Relaxed structures: BaPbZr2O6

Biaxial strain was applied to BaPbZr2O6 in the (100) plane. Positive strain is tensile. The atoms and the rest of the lattice relaxed, so that the only stress is the imposed one.

BaPbZr2O6 (Pmm2), -1.5% biaxial strain in the (100) plane, relaxed in PBEsol (GPAW):
{"group": "Pmm2", "cell": {"a": 4.199, "b": 8.186, "c": 4.133}, "sites": [["Ba", "1a", 0, 0, 0.9524], ["O", "1c", 0.5, 0, 0.4736], ["O", "1d", 0.5, 0.5, 0.524], ["O", "2g", 0, 0.257, 0.4875], ["O", "2h", 0.5, 0.2391, 0.9673], ["Pb", "1b", 0, 0.5, 0.8608], ["Zr", "2h", 0.5, 0.2509, 0.4496]]}

BaPbZr2O6 (Pmm2), +1.5% biaxial strain in the (100) plane, relaxed in PBEsol (GPAW):
{"group": "Pmm2", "cell": {"a": 4.12, "b": 8.435, "c": 4.259}, "sites": [["Ba", "1a", 0, 0, 0.9428], ["O", "1c", 0.5, 0, 0.4711], ["O", "1d", 0.5, 0.5, 0.5165], ["O", "2g", 0, 0.2565, 0.5021], ["O", "2h", 0.5, 0.2389, 0.9749], ["Pb", "1b", 0, 0.5, 0.847], ["Zr", "2h", 0.5, 0.2497, 0.4441]]}

BaPbZr2O6 (Pmm2), +3% biaxial strain in the (100) plane, relaxed in PBEsol (GPAW):
{"group": "Pmm2", "cell": {"a": 4.082, "b": 8.56, "c": 4.322}, "sites": [["Ba", "1a", 0, 0, 0.9359], ["O", "1c", 0.5, 0, 0.4708], ["O", "1d", 0.5, 0.5, 0.514], ["O", "2g", 0, 0.2567, 0.5104], ["O", "2h", 0.5, 0.2374, 0.9806], ["Pb", "1b", 0, 0.5, 0.8386], ["Zr", "2h", 0.5, 0.2487, 0.4391]]}

BaPbZr2O6 (Pmm2), +3% biaxial strain in the (100) plane, other dimensions held, relaxed in PBEsol (GPAW):
{"group": "Pmm2", "cell": {"a": 4.16, "b": 8.56, "c": 4.322}, "sites": [["Ba", "1a", 0, 0, 0.9383], ["O", "1c", 0.5, 0, 0.4753], ["O", "1d", 0.5, 0.5, 0.516], ["O", "2g", 0, 0.2563, 0.5047], ["O", "2h", 0.5, 0.2363, 0.9827], ["Pb", "1b", 0, 0.5, 0.8311], ["Zr", "2h", 0.5, 0.2483, 0.442]]}
